Crystal record: LaNi2Ga (P63/mmc)

LaNi2Ga was modelled from SrNi2Ga (P63/mmc) by replacing Sr by La.

r2SCAN: meta-GGA DFT (our DFT code), gave the structure
HSE06: hybrid DFT (our DFT code), relaxed for itself
PBEsol: plane-wave DFT (our DFT code), relaxed for itself

Computing times, on virtual CPUs of a shared AMD EPYC server
Method | k-points | One run
r2SCAN (our DFT code) | 10×10×4 | 70 s on 1 CPU
PBEsol (our DFT code) | 10×10×4 | 40 s on 1 CPU
r2SCAN+rVV10 (our DFT code) | 10×10×4 | 55 s on 1 CPU
r2SCAN-L (VASP) | 10×10×4 | not given
HSE06 (our DFT code) | 8×8×3 | 94 s on 4 CPUs
PBEsol+DMFT (w2dynamics) | 12×12×4 | not given
One run is the wall time to compute the 8-atom cell from scratch, at fixed geometry with those k-points, plus any analysis of its bands, orbitals and charges, which differs between methods. DMFT's k-points and times are for primitive cells, which can have fewer atoms, and one run covers its bands and all the iterations of its loop.

The properties listed below are for a state with no moment on Ni. The resistivity is only the part that phonons cause in a perfect, ordered crystal, by the Boltzmann equation with harmonic phonons and no thermal expansion. In tests, half of 74 compounds measured 1.1 to 2 times r2SCAN's value, or 1.2 to 2.1 times PBEsol's, in part from their defects. A quarter measured more, carbides often several times as much, and a few about a third less than was computed. The mean over directions is the inverse of the mean conductivity, and is near a polycrystal's value. HSE06 tends to make a metal's bands too wide and its moments too large, so a GGA is often nearer to measurement. The density of states is a broadened average over interpolated bands, and can be 20% or more from the value at the Fermi level itself.

Property | Method and value
Formation energy (eV/atom) | r2SCAN gives −0.506, HSE06 gives −0.539, PBEsol gives −0.510
Volume per atom (Å³) | r2SCAN gives 18.24, HSE06 gives 18.10, PBEsol gives 17.70
Resistivity from phonons at 300 K (mean over directions), in μΩ cm | r2SCAN gives 29.9, PBEsol gives 28.6
Bulk modulus (GPa) | PBEsol gives 93
Density of states at E_F (states/eV per atom) | r2SCAN gives 0.69, HSE06 gives 0.52, PBEsol gives 0.74
Shear modulus (GPa) | PBEsol gives 38

It has no band gap in r2SCAN. It has none in HSE06 either. Dynamical mean-field theory (PBEsol+DMFT in w2dynamics; U = 8.5 eV and J = 0.93 eV on Ni d; no 4f states) describes the paramagnet at 600 K. Such results depend on U and J. The paramagnet is a Fermi liquid. It has a mass enhancement of 1.2 and no large unscreened d moment.

At 0 K, r2SCAN finds no imaginary vibration in a supercell of 256 atoms.

Hexagonal, P63/mmc (No. 194), with a = 4.179 Å, c = 9.646 Å
Ni 4f (2/3, 1/3, 0.042)
Ga 2a (0, 0, 0)
La 2c (1/3, 2/3, 1/4)